Crystal record: Fe2As2SbP (C2/m)

This crystal was built from RuAsP (P2/m) by replacing Ru by Fe, then replacing 50% of the P by Sb in an ordered pattern.

Method
We optimised the atoms and lattice with plane-wave r2SCAN in VASP, keeping the symmetry. We then ran the hybrid HSE06 (VASP) on the result. For comparison we relaxed it with PBEsol (VASP) and the machine-learned potential PET-OMat-S.

Computing times, on virtual CPUs of a shared Intel Xeon server
Method | k-points | One run
r2SCAN (VASP) | 7×7×7 | not given
r2SCAN (GPAW) | 7×7×7 | 14 min on 8 CPUs
PBEsol (VASP) | 7×7×7 | not given
SCAN (VASP) | 7×7×7 | not given
MS0 (VASP) | 7×7×7 | not given
HSE06 (VASP) | 6×6×6 | not given
PET-OMat-S | n/a | under 1 s on 1 CPU
PBEsol+DMFT (w2dynamics) | 8×8×8 | not given
One run is the wall time to compute the 12-atom cell from scratch, at fixed geometry with those k-points, plus any analysis of its bands, orbitals and charges, which differs between methods. HSE06 (VASP) takes its exact exchange from every second k-point along each axis. DMFT's k-points and times are for primitive cells, which can have fewer atoms, and one run covers its bands and all the iterations of its loop.

The properties listed below are for a state with no moment on Fe. Spin-orbit coupling is left out of the properties listed below, though the crystal holds Sb. The formation energy's elemental references include orthorhombic P. The density of states is a broadened average over interpolated bands, and can be 20% or more from the value at the Fermi level itself.

Structure
Monoclinic, C2/m (No. 12), with a = 10.631 Å, b = 5.814 Å, c = 8.019 Å, β = 131.2°
Sb 4i (0.7300, 0, 0.125)
P 4i (0.2252, 0, 0.150)
As 8j (0.0918, 0.247, 0.364)
Fe 4g (0, 0.230, 0), 2c (0, 0, 1/2), 2d (0, 1/2, 1/2)

Stability
At 0 K, PET-OMat-S finds no imaginary vibration at the zone centre. Its r2SCAN energy of mixing from FeAsP and FeAsSb in the P2/m structure is −15 meV/atom.

Properties
Property | Method and value
Band gap (eV) | r2SCAN gives 0.26, HSE06 gives 0.93, PBEsol gives 0.00
Formation energy (eV/atom) | r2SCAN gives −0.094, PBEsol gives −0.316, PET-OMat-S gives −0.219
Volume per atom (Å³) | r2SCAN gives 15.54, PBEsol gives 15.20, PET-OMat-S gives 15.84
Bulk modulus (GPa) | PET-OMat-S gives 125
Density of states within 0.4 eV of E_F (states/eV per atom) | PBEsol gives 0.58

Dynamical mean-field theory (PBEsol+DMFT in w2dynamics; U = 6.6 eV and J = 0.82 eV on Fe d; a static U of 2 eV on As p and 2 eV on P p and 2 eV on Sb p) describes the paramagnet at 600 K. Such results depend on U and J, and some true Mott insulators stay metals. The paramagnet is a Fermi liquid. It has a mass enhancement of 1.5 and no large unscreened d moment.